Relaxed structures: TiReS2Te2

In TiReS2Te2, every Ti atom was replaced by V, Zr or W. Each began in the structure of TiReS2Te2, and the atoms and the lattice relaxed within its symmetry.

WReS2Te2 (P-6m2), held on the lattice of TiReS2Te2, relaxed in PBE+D3(BJ) (VASP):
{"group": "P-6m2", "cell": {"a": 3.369, "c": 12.228}, "sites": [["Re", "1c", "1/3", "2/3", 0], ["S", "2h", "1/3", "2/3", 0.3786], ["Te", "2g", 0, 0, 0.1517], ["W", "1b", 0, 0, 0.5]]}
